Relaxed structures: KBa4Sb3O

In KBa4Sb3O, one Ba atom in 16 was replaced by Sr, Y or La. All runs used one cell of 36 atoms, in which the atoms and the lattice relaxed.

KBa4Sb3O (Fmmm), relaxed in PBE:
{"group": "Fmmm", "cell": {"a": 12.626, "b": 12.643, "c": 16.734}, "sites": [["Ba", "16m", 0, 0.1568, 0.1545], ["Ba", "16n", 0.1571, 0, 0.3455], ["K", "8e", 0.25, 0.25, 0], ["O", "8i", 0, 0, 0.25], ["Sb", "8f", 0.25, 0.25, 0.25], ["Sb", "8g", 0.1157, 0, 0], ["Sb", "8h", 0, 0.1155, 0.5]]}

Sr substituting for Ba in KBa4Sb3O (Fmmm), 1 in 16, relaxed in PBE:
36
Lattice="-4.4574 -4.4548 -8.3438 -4.4548 -4.4574 8.3438 -8.9158 8.9158 -0.0027" pbc="T T T"
K -4.464 -4.457 -8.285
Ba -7.512 -3.064 -5.773
Ba -10.315 3.055 -5.77
Sb -8.914 0.01 -4.163
O -4.441 -0.015 -4.171
Sb -13.398 4.414 -4.225
O -8.923 4.467 -4.16
Ba -7.507 -5.861 -2.596
Ba -10.318 -3.051 -2.575
Ba -5.855 -1.413 -2.579
Ba -11.994 1.419 -2.598
Ba -7.527 3.071 -2.555
Ba -10.326 5.87 -2.578
Sb -9.946 -5.487 0
Sb -7.881 -3.423 0
Sb -12.343 -1.026 -0.014
Sb -3.407 -1.049 -0.006
K -8.919 0.008 -0.011
Sb -14.406 1.038 -0.004
Sb -5.478 1.022 -0.009
Sb -9.972 3.452 0.03
Sb -7.908 5.515 0.03
K -4.454 -4.449 0.059
Ba -7.506 -5.862 2.564
Ba -10.311 -3.057 2.585
Ba -5.847 -1.402 2.571
Ba -11.966 1.402 2.573
Ba -7.514 3.058 2.575
Sr -10.24 5.784 2.589
Sb -13.325 4.484 4.119
O -8.939 4.483 4.131
Sb -8.921 0.001 4.181
O -4.469 0.013 4.171
Ba -10.33 3.081 5.746
Ba -7.498 -3.059 5.764
K -8.919 0.006 8.333

Y substituting for Ba in KBa4Sb3O (Fmmm), 1 in 16, relaxed in PBE:
36
Lattice="-4.4401 -4.4404 -8.2109 -4.4404 -4.4401 8.2109 -8.9799 8.9799 0.0006" pbc="T T T"
K -13.399 4.548 -8.109
Ba -7.521 -3.052 -5.746
Ba -10.318 3.102 -5.678
Sb -13.482 4.359 -4.273
O -4.409 -0.032 -4.058
Sb -8.944 0.071 -4.069
O -8.973 4.532 -4.069
Ba -7.493 -5.827 -2.589
Ba -12.045 1.529 -2.591
Ba -10.313 -3.008 -2.538
Ba -7.558 3.118 -2.451
Ba -10.39 5.949 -2.496
Ba -5.83 -1.383 -2.427
Sb -12.369 -0.951 -0.074
Sb -9.933 -5.448 0.023
Sb -7.873 -3.388 0.023
K -8.962 0.067 -0.016
Sb -14.428 1.108 -0.033
Sb -5.639 1.199 -0.002
Sb -3.2 -1.241 0.085
Sb -10.05 3.566 0.121
K -13.428 4.519 0.102
Sb -8.007 5.61 0.121
Ba -7.48 -5.841 2.54
Ba -5.828 -1.359 2.465
Ba -11.983 1.438 2.533
Ba -7.494 3.053 2.478
Y -10.242 5.801 2.473
Ba -10.292 -3.029 2.605
Sb -13.239 4.602 3.938
O -9.152 4.712 3.882
O -4.487 0.047 4.105
Sb -8.952 0.063 4.142
Ba -10.41 3.164 5.62
Ba -7.498 -3.05 5.784
K -8.948 0.081 8.195

La substituting for Ba in KBa4Sb3O (Fmmm), 1 in 16, spin-polarized, relaxed in PBE:
36
Lattice="-4.4664 -4.4635 -8.2507 -4.4635 -4.4664 8.2507 -8.941 8.941 -0.0032" pbc="T T T"
K -4.454 -4.449 -8.183
Ba -7.539 -3.071 -5.727
Ba -10.321 3.054 -5.713
Sb -13.451 4.358 -4.236
O -8.947 -4.448 -4.121
Sb -8.949 0.008 -4.1
O -4.434 -0.031 -4.106
O -8.945 4.48 -4.095
Ba -7.529 -5.866 -2.562
Ba -10.343 -3.052 -2.539
Ba -5.854 -1.417 -2.513
Ba -11.999 1.472 -2.537
Ba -7.551 3.086 -2.481
Ba -10.347 5.882 -2.509
Sb -12.374 -1.021 -0.055
Sb -9.966 -5.493 0.021
Sb -7.902 -3.429 0.021
Sb -3.337 -1.128 0.027
K -8.955 0.015 -0.02
Sb -14.433 1.038 -0.024
Sb -5.537 1.072 -0.009
K -4.479 -4.477 0.068
Sb -10.062 3.443 0.072
Sb -7.908 5.597 0.072
Ba -7.51 -5.885 2.546
Ba -5.858 -1.392 2.524
Ba -11.983 1.389 2.537
Ba -7.484 3.019 2.464
La -10.253 5.788 2.506
Ba -10.332 -3.063 2.587
O -9.102 4.637 3.929
Sb -13.286 4.52 4.015
Sb -8.937 0.017 4.15
Ba -7.511 -3.077 5.737
Ba -10.4 3.067 5.714
K -8.943 0.024 8.231
